Crystal record: CdHg5S2Se4 (P1)

CdHg5S2Se4 was built from Cd3SSe2 (Cc) by replacing 83.3% of the Cd by Hg in an ordered pattern.

The geometry is from r2SCAN (VASP, 450 eV cutoff). Single-point runs followed with the hybrid HSE06 (VASP). Values from PBEsol (VASP) follow a separate relaxation.

Computing times, on virtual CPUs of a shared Intel Xeon server
Method | k-points | One run
r2SCAN (VASP) | 4×4×4 | not given
r2SCAN (GPAW) | 4×4×4 | 19 min on 8 CPUs
PBEsol (VASP) | 4×4×4 | not given
B3PW91 (VASP) | 2×2×2 | not given
HSE06 (VASP) | 2×2×2 | not given
One run is the wall time to compute the 12-atom cell from scratch, at fixed geometry with those k-points, plus any analysis of its bands, orbitals and charges, which differs between methods.

Spin-orbit coupling is left out of the properties listed below, though the crystal holds Hg. The formation energy's elemental references include the S8 molecule. A review of the runs doubts the band gap from B3PW91 (VASP), as the run may have ended in a false, metastable or unconverged electronic or spin state.

data_CdHg5S2Se4
_symmetry_space_group_name_H-M 'P1'
_symmetry_Int_Tables_number 1
_cell_length_a 7.461
_cell_length_b 7.465
_cell_length_c 7.472
_cell_angle_alpha 60.03
_cell_angle_beta 80.45
_cell_angle_gamma 70.6
loop_
_atom_site_label
_atom_site_fract_x
_atom_site_fract_y
_atom_site_fract_z
S1 0.1355 0.0373 0.1619
S2 0.6318 0.199 0.8398
Se1 0.1328 0.7036 0.8307
Se2 0.6325 0.537 0.1692
Se3 0.6318 0.8708 0.4937
Se4 0.1321 0.3654 0.5049
Hg1 0.998 0.0771 0.8444
Cd1 0.499 0.9221 0.1559
Hg2 0.5121 0.2403 0.5134
Hg3 0.0117 0.7541 0.4857
Hg4 0.0132 0.4009 0.1667
Hg5 0.5137 0.5688 0.8337

Band gap (eV): r2SCAN gives 0.00, HSE06 gives 0.27, PBEsol gives 0.00
Formation energy (eV/atom): r2SCAN gives −0.313, PBEsol gives −0.254
Volume per atom (Å³): r2SCAN gives 28.34, PBEsol gives 27.67

It has no band gap in r2SCAN. In GPAW, r2SCAN gives a formation energy of −0.355 eV/atom.

At 0 K, the machine-learned potential PET-OMAD-S finds no imaginary vibration at the zone centre.